Orthorhombic FeBi3O7 from first principles

The starting structure is a calculated one from the Alexandria database (agm005969999).

Method
Structure relaxed by PBEsol in the program GPAW. Relaxed separately: the machine-learned potential MACE-MPA-0, r2SCAN (VASP) and rMS-RPBEl (VASP).

Computing times, on virtual CPUs of a shared Intel Xeon server
Method | k-points | One run
PBEsol (GPAW) | 5×5×5 | 11 min on 8 CPUs
r2SCAN (VASP) | 5×5×5 | not given
rMS-RPBEl (VASP) | 5×5×5 | not given
HSE12 (VASP) | 3×3×3 | not given
HSE06 (VASP) | 3×3×3 | not given
MACE-MPA-0 | n/a | under 1 s on 1 CPU
PBEsol+DMFT (w2dynamics) | 6×6×6 | not given
One run is the wall time to compute the 22-atom cell from scratch, at fixed geometry with those k-points, plus any analysis of its bands, orbitals and charges, which differs between methods. DMFT's k-points and times are for primitive cells, which can have fewer atoms, and one run covers its bands and all the iterations of its loop.

A machine-learned potential finds that this structure, once disturbed, distorts and gains at least 16 meV per atom. rMS-RPBEl is a regularised meta-GGA “made simple”, meant for molecules on metals. The density of states is a broadened average over interpolated bands, and can be 20% or more from the value at the Fermi level itself. Bulk FeBi3O7 was computed with parallel spins. At its relaxed geometry under PBEsol, one antiparallel start ends about 45 meV per magnetic atom lower, so the moment, gap and stability given are not the ground state's.

Structure
The crystal is orthorhombic, C2221 (No. 20), with a = 7.665 Å, b = 10.482 Å, c = 7.373 Å. Its sites are O 4b (0, 0.1365, 3/4), 4b (0, 0.4435, 1/4), 4b (0, 0.1409, 1/4), 8c (0.335, 0.1260, 0.039), 8c (0.193, 0.6181, 0.032); Fe 4a (0.497, 0, 0); Bi 4a (0.952, 0, 0), 8c (0.231, 0.2709, 0.262).

Stability
At 0 K, MACE-MPA-0 finds it unstable, with imaginary vibration at the zone centre (down to 168i cm⁻¹).

Properties
Property | PBEsol | MACE-MPA-0 | r2SCAN | rMS-RPBEl
Formation energy (eV/atom) | −1.188 | n/a | −1.250 | −0.924
Spin moment per atom (μB) | 0.26 | n/a | 0.29 | 0.27
Volume per atom (Å³) | 13.46 | 14.27 | 13.70 | 14.01
Density of states within 0.4 eV of E_F (states/eV per atom) | 0.32 | n/a | 0.26 | 0.27

It has no band gap in PBEsol, and the states at the Fermi level are mainly Fe d and O p. Dynamical mean-field theory (PBEsol+DMFT in w2dynamics; U = 7.2 eV and J = 0.82 eV on Fe d; a static U of 8 eV on O p) describes the paramagnet at 600 K. Such results depend on U and J, and a gap is typically 0.6 eV off. The paramagnet is an insulator, whose states are 11% Fe d just below the gap and 58% just above. It has a gap of about 0.3 eV and unscreened d moments of up to 3.0 μB.